Relaxed structures: Hf4Se5S3

The Se and S atoms of Hf4Se5S3 were arranged in different patterns on the sites that they share. All patterns used one cell of 12 atoms with 8 of these sites, and the atoms and the lattice relaxed.

Hf4Se5S3 (Pm), Pm order with 54% unlike pairs, relaxed in HSE06+D3 (VASP):
{"group": "Pm", "cell": {"a": 6.389, "b": 3.691, "c": 12.851, "beta": 100.12}, "sites": [["Hf", "1a", 0.0732, 0, 0.2433], ["Hf", "1a", 0.9232, 0, 0.7532], ["Hf", "1b", 0.4234, 0.5, 0.7538], ["Hf", "1b", 0.5782, 0.5, 0.2438], ["S", "1b", 0.129, 0.5, 0.8631], ["S", "1b", 0.7165, 0.5, 0.6438], ["S", "1b", 0.8711, 0.5, 0.1344], ["Se", "1a", 0.2133, 0, 0.628], ["Se", "1a", 0.3649, 0, 0.1193], ["Se", "1a", 0.6337, 0, 0.8793], ["Se", "1a", 0.7857, 0, 0.3696], ["Se", "1b", 0.2878, 0.5, 0.3684]]}

Hf4Se5S3 (Pm), Pm order with 54% unlike pairs, relaxed in rVV10 (our DFT code):
{"group": "Pm", "cell": {"a": 6.48, "b": 3.752, "c": 12.547, "beta": 100.54}, "sites": [["Hf", "1a", 0.073, 0, 0.2422], ["Hf", "1a", 0.9231, 0, 0.7531], ["Hf", "1b", 0.4234, 0.5, 0.7544], ["Hf", "1b", 0.5783, 0.5, 0.2435], ["S", "1b", 0.1303, 0.5, 0.8676], ["S", "1b", 0.7148, 0.5, 0.6396], ["S", "1b", 0.8694, 0.5, 0.1296], ["Se", "1a", 0.2119, 0, 0.6227], ["Se", "1a", 0.3625, 0, 0.1133], ["Se", "1a", 0.6364, 0, 0.8853], ["Se", "1a", 0.7873, 0, 0.3751], ["Se", "1b", 0.2896, 0.5, 0.3736]]}

Hf4Se5S3 (Pm), Pm order with 54% unlike pairs, relaxed in r2SCAN+D3(BJ) (our DFT code):
{"group": "Pm", "cell": {"a": 6.411, "b": 3.71, "c": 12.568, "beta": 100.32}, "sites": [["Hf", "1a", 0.0734, 0, 0.2429], ["Hf", "1a", 0.9229, 0, 0.7532], ["Hf", "1b", 0.4232, 0.5, 0.7542], ["Hf", "1b", 0.5784, 0.5, 0.2436], ["S", "1b", 0.1293, 0.5, 0.8659], ["S", "1b", 0.7157, 0.5, 0.6411], ["S", "1b", 0.8706, 0.5, 0.1315], ["Se", "1a", 0.2129, 0, 0.6255], ["Se", "1a", 0.3641, 0, 0.1163], ["Se", "1a", 0.6346, 0, 0.8823], ["Se", "1a", 0.7863, 0, 0.3724], ["Se", "1b", 0.2886, 0.5, 0.3711]]}

Hf4Se5S3 (Pm), Pm order with 50% unlike pairs, relaxed in HSE06+D3 (VASP):
{"group": "Pm", "cell": {"a": 6.39, "b": 3.69, "c": 12.875, "beta": 100.36}, "sites": [["Hf", "1a", 0.0878, 0, 0.2403], ["Hf", "1a", 0.9125, 0, 0.7419], ["Hf", "1b", 0.4124, 0.5, 0.7423], ["Hf", "1b", 0.5926, 0.5, 0.2408], ["S", "1a", 0.7958, 0, 0.3497], ["S", "1b", 0.1197, 0.5, 0.8517], ["S", "1b", 0.7053, 0.5, 0.6325], ["Se", "1a", 0.2011, 0, 0.6166], ["Se", "1a", 0.377, 0, 0.1157], ["Se", "1a", 0.6238, 0, 0.8675], ["Se", "1b", 0.3024, 0.5, 0.3647], ["Se", "1b", 0.8795, 0.5, 0.1149]]}

Hf4Se5S3 (Pm), Pm order with 50% unlike pairs, relaxed in rVV10 (our DFT code):
{"group": "Pm", "cell": {"a": 6.482, "b": 3.752, "c": 12.582, "beta": 100.86}, "sites": [["Hf", "1a", 0.0891, 0, 0.2406], ["Hf", "1a", 0.9113, 0, 0.7417], ["Hf", "1b", 0.4109, 0.5, 0.7425], ["Hf", "1b", 0.594, 0.5, 0.2415], ["S", "1a", 0.7987, 0, 0.3541], ["S", "1b", 0.1204, 0.5, 0.8561], ["S", "1b", 0.7023, 0.5, 0.6283], ["Se", "1a", 0.1974, 0, 0.611], ["Se", "1a", 0.3755, 0, 0.1101], ["Se", "1a", 0.6248, 0, 0.8729], ["Se", "1b", 0.3065, 0.5, 0.3704], ["Se", "1b", 0.8789, 0.5, 0.1096]]}

Hf4Se5S3 (Pm), Pm order with 50% unlike pairs, relaxed in r2SCAN+D3(BJ) (our DFT code):
{"group": "Pm", "cell": {"a": 6.412, "b": 3.71, "c": 12.591, "beta": 100.5}, "sites": [["Hf", "1a", 0.0875, 0, 0.2405], ["Hf", "1a", 0.9129, 0, 0.7419], ["Hf", "1b", 0.4126, 0.5, 0.7423], ["Hf", "1b", 0.5922, 0.5, 0.2409], ["S", "1a", 0.7957, 0, 0.3524], ["S", "1b", 0.1205, 0.5, 0.8545], ["S", "1b", 0.7054, 0.5, 0.6298], ["Se", "1a", 0.201, 0, 0.6139], ["Se", "1a", 0.3761, 0, 0.1128], ["Se", "1a", 0.6243, 0, 0.8701], ["Se", "1b", 0.3025, 0.5, 0.3675], ["Se", "1b", 0.879, 0.5, 0.1122]]}

Hf4Se5S3 (Pm), Pm order with 46% unlike pairs, relaxed in HSE06+D3 (VASP):
{"group": "Pm", "cell": {"a": 6.39, "b": 3.692, "c": 12.828, "beta": 99.05}, "sites": [["Hf", "1a", 0.0914, 0, 0.2375], ["Hf", "1a", 0.9188, 0, 0.7466], ["Hf", "1b", 0.4135, 0.5, 0.7455], ["Hf", "1b", 0.5814, 0.5, 0.2358], ["S", "1a", 0.386, 0, 0.126], ["S", "1b", 0.1173, 0.5, 0.8553], ["S", "1b", 0.2868, 0.5, 0.3473], ["Se", "1a", 0.2106, 0, 0.6201], ["Se", "1a", 0.6216, 0, 0.8698], ["Se", "1a", 0.7933, 0, 0.3609], ["Se", "1b", 0.7093, 0.5, 0.6215], ["Se", "1b", 0.8798, 0.5, 0.1125]]}

Hf4Se5S3 (Pm), Pm order with 46% unlike pairs, relaxed in rVV10 (our DFT code):
{"group": "Pm", "cell": {"a": 6.482, "b": 3.754, "c": 12.52, "beta": 99.37}, "sites": [["Hf", "1a", 0.0912, 0, 0.2387], ["Hf", "1a", 0.9199, 0, 0.7477], ["Hf", "1b", 0.4139, 0.5, 0.7453], ["Hf", "1b", 0.5803, 0.5, 0.2345], ["S", "1a", 0.3834, 0, 0.1211], ["S", "1b", 0.1196, 0.5, 0.8601], ["S", "1b", 0.2881, 0.5, 0.352], ["Se", "1a", 0.2095, 0, 0.6143], ["Se", "1a", 0.6233, 0, 0.8753], ["Se", "1a", 0.7932, 0, 0.3661], ["Se", "1b", 0.7088, 0.5, 0.6163], ["Se", "1b", 0.8787, 0.5, 0.1073]]}

Hf4Se5S3 (Pm), Pm order with 46% unlike pairs, relaxed in r2SCAN+D3(BJ) (our DFT code):
{"group": "Pm", "cell": {"a": 6.413, "b": 3.712, "c": 12.543, "beta": 99.36}, "sites": [["Hf", "1a", 0.091, 0, 0.238], ["Hf", "1a", 0.9196, 0, 0.747], ["Hf", "1b", 0.414, 0.5, 0.7454], ["Hf", "1b", 0.5806, 0.5, 0.2352], ["S", "1a", 0.3837, 0, 0.1229], ["S", "1b", 0.1193, 0.5, 0.8583], ["S", "1b", 0.2878, 0.5, 0.3502], ["Se", "1a", 0.2099, 0, 0.617], ["Se", "1a", 0.6231, 0, 0.8725], ["Se", "1a", 0.7931, 0, 0.3634], ["Se", "1b", 0.7091, 0.5, 0.6188], ["Se", "1b", 0.8788, 0.5, 0.1099]]}

Hf4Se5S3 (Pm), Pm order with 33% unlike pairs, relaxed in HSE06+D3 (VASP):
{"group": "Pm", "cell": {"a": 6.393, "b": 3.691, "c": 12.769, "beta": 99.56}, "sites": [["Hf", "1a", 0.0857, 0, 0.2457], ["Hf", "1a", 0.9144, 0, 0.7364], ["Hf", "1b", 0.4195, 0.5, 0.7373], ["Hf", "1b", 0.5857, 0.5, 0.2461], ["S", "1a", 0.7886, 0, 0.3553], ["S", "1b", 0.2886, 0.5, 0.355], ["S", "1b", 0.714, 0.5, 0.627], ["Se", "1a", 0.2088, 0, 0.6121], ["Se", "1a", 0.3772, 0, 0.1192], ["Se", "1a", 0.6246, 0, 0.8633], ["Se", "1b", 0.126, 0.5, 0.8622], ["Se", "1b", 0.8769, 0.5, 0.1191]]}

Hf4Se5S3 (Pm), Pm order with 33% unlike pairs, relaxed in rVV10 (our DFT code):
{"group": "Pm", "cell": {"a": 6.487, "b": 3.755, "c": 12.465, "beta": 99.96}, "sites": [["Hf", "1a", 0.086, 0, 0.247], ["Hf", "1a", 0.914, 0, 0.7347], ["Hf", "1b", 0.4195, 0.5, 0.7367], ["Hf", "1b", 0.5861, 0.5, 0.2479], ["S", "1a", 0.7902, 0, 0.3606], ["S", "1b", 0.2901, 0.5, 0.3601], ["S", "1b", 0.7123, 0.5, 0.6217], ["Se", "1a", 0.2071, 0, 0.6058], ["Se", "1a", 0.3756, 0, 0.1145], ["Se", "1a", 0.6264, 0, 0.8683], ["Se", "1b", 0.1275, 0.5, 0.867], ["Se", "1b", 0.8751, 0.5, 0.1144]]}

Hf4Se5S3 (Pm), Pm order with 33% unlike pairs, relaxed in r2SCAN+D3(BJ) (our DFT code):
{"group": "Pm", "cell": {"a": 6.416, "b": 3.712, "c": 12.493, "beta": 99.83}, "sites": [["Hf", "1a", 0.086, 0, 0.2464], ["Hf", "1a", 0.9141, 0, 0.7355], ["Hf", "1b", 0.4193, 0.5, 0.7368], ["Hf", "1b", 0.586, 0.5, 0.2469], ["S", "1a", 0.7896, 0, 0.3586], ["S", "1b", 0.2898, 0.5, 0.3582], ["S", "1b", 0.7127, 0.5, 0.6236], ["Se", "1a", 0.2078, 0, 0.6089], ["Se", "1a", 0.3765, 0, 0.117], ["Se", "1a", 0.6254, 0, 0.8656], ["Se", "1b", 0.1265, 0.5, 0.8644], ["Se", "1b", 0.8762, 0.5, 0.1169]]}
